Computed properties of Sc6YN7 (Immm)

This crystal was built from Sc6InN7 (Immm; itself made from ScN by substitution) by replacing In by Y.

PBE: plane-wave DFT (VASP), gave the structure
SevenNet-0+D3(BJ): machine-learned potential, relaxed for itself
r2SCAN: meta-GGA DFT (VASP), at the PBE geometry

Computing times, on virtual CPUs of a shared server
Method | k-points | One run
PBE (VASP) | 7×7×7 | 3.8 min on 4 CPUs
r2SCAN (VASP) | 7×7×7 | 9.5 min on 8 CPUs
SevenNet-0+D3(BJ) | n/a | under 1 s on 1 CPU
One run is the wall time to compute the 14-atom cell from scratch, at fixed geometry with those k-points, plus any analysis of its bands, orbitals and charges, which differs between methods.

The crystal is orthorhombic (Immm). Its primitive cell in POSCAR format:
Sc6YN7
1.0
0 -3.2324 0
-4.5888 0 0
-2.2944 -1.6162 -11.334
N Sc Y
7 6 1
Direct
0.7157 0.2157 0.5685
0.1438 0.6438 0.7123
0.5767 0.0767 0.8466
0 0.5 0
0.4233 0.9233 0.1534
0.8562 0.3562 0.2877
0.2843 0.7843 0.4315
0.715 0.715 0.57
0.1451 0.1451 0.7098
0.5745 0.5745 0.851
0.4255 0.4255 0.149
0.8549 0.8549 0.2902
0.285 0.285 0.43
0 0 0

Y has 6 N at 2.29 to 2.37 Å; Sc has 6 N at 2.24 to 2.34 Å.

Method | Band gap (eV) | Formation energy (eV/atom) | Volume per atom (Å³) | Bulk modulus (GPa)
PBE | 0.00 | −1.859 | 12.01 | n/a
SevenNet-0+D3(BJ) | n/a | −2.063 | 11.70 | 197
r2SCAN | 0.37 | n/a | n/a | n/a

It has no band gap in PBE.

At 0 K, SevenNet-0+D3(BJ) finds no imaginary vibration in a supercell of 56 atoms.